Relaxed structures: SbScSe2Te

In SbScSe2Te, one Te atom in 7 was replaced by S, As or Br. All runs used one cell of 35 atoms, in which the atoms and the lattice relaxed.

S substituting for Te in SbScSe2Te (R3m), 1 in 7, relaxed in PBE+D3(BJ):
{"group": "R3", "cell": {"a": 10.499, "c": 28.583}, "sites": [["S", "3a", 0, 0, 0.2231], ["Sb", "3a", 0, 0, 0.3929], ["Sb", "9b", 0.0462, 0.809, 0.0595], ["Sb", "9b", 0.1429, 0.4297, 0.3928], ["Sc", "3a", 0, 0, 0.5996], ["Sc", "9b", 0.0456, 0.8187, 0.2652], ["Sc", "9b", 0.1435, 0.4277, 0.5997], ["Se", "3a", 0, 0, 0.7803], ["Se", "3a", 0, 0, 0.9882], ["Se", "9b", 0.0431, 0.8061, 0.6547], ["Se", "9b", 0.0489, 0.81, 0.4464], ["Se", "9b", 0.1405, 0.4259, 0.9892], ["Se", "9b", 0.1441, 0.4313, 0.7802], ["Te", "9b", 0.05, 0.8091, 0.875], ["Te", "9b", 0.1426, 0.4265, 0.2082]]}

As substituting for Te in SbScSe2Te (R3m), 1 in 7, relaxed in PBE+D3(BJ):
{"group": "R3", "cell": {"a": 10.451, "c": 28.532}, "sites": [["As", "3a", 0, 0, 0.2127], ["Sb", "3a", 0, 0, 0.393], ["Sb", "9b", 0.0475, 0.8099, 0.0608], ["Sb", "9b", 0.1403, 0.4299, 0.3933], ["Sc", "3a", 0, 0, 0.6004], ["Sc", "9b", 0.0453, 0.8192, 0.2652], ["Sc", "9b", 0.1443, 0.4276, 0.6002], ["Se", "3a", 0, 0, 0.7811], ["Se", "3a", 0, 0, 0.9879], ["Se", "9b", 0.0439, 0.8061, 0.6543], ["Se", "9b", 0.0488, 0.8103, 0.4476], ["Se", "9b", 0.1412, 0.4266, 0.9885], ["Se", "9b", 0.1451, 0.4316, 0.7826], ["Te", "9b", 0.0498, 0.8104, 0.8739], ["Te", "9b", 0.1424, 0.4281, 0.2073]]}

Br substituting for Te in SbScSe2Te (R3m), 1 in 7, relaxed in PBE+D3(BJ):
{"group": "R3", "cell": {"a": 10.502, "c": 28.689}, "sites": [["Br", "3a", 0, 0, 0.2168], ["Sb", "3a", 0, 0, 0.3936], ["Sb", "9b", 0.0465, 0.8096, 0.0597], ["Sb", "9b", 0.1444, 0.4279, 0.3943], ["Sc", "3a", 0, 0, 0.599], ["Sc", "9b", 0.0489, 0.8052, 0.2676], ["Sc", "9b", 0.1413, 0.4284, 0.5997], ["Se", "3a", 0, 0, 0.7809], ["Se", "3a", 0, 0, 0.9878], ["Se", "9b", 0.0458, 0.8096, 0.6546], ["Se", "9b", 0.0474, 0.809, 0.447], ["Se", "9b", 0.143, 0.4296, 0.9878], ["Se", "9b", 0.1442, 0.4312, 0.7799], ["Te", "9b", 0.0483, 0.8084, 0.8746], ["Te", "9b", 0.1428, 0.4258, 0.2075]]}
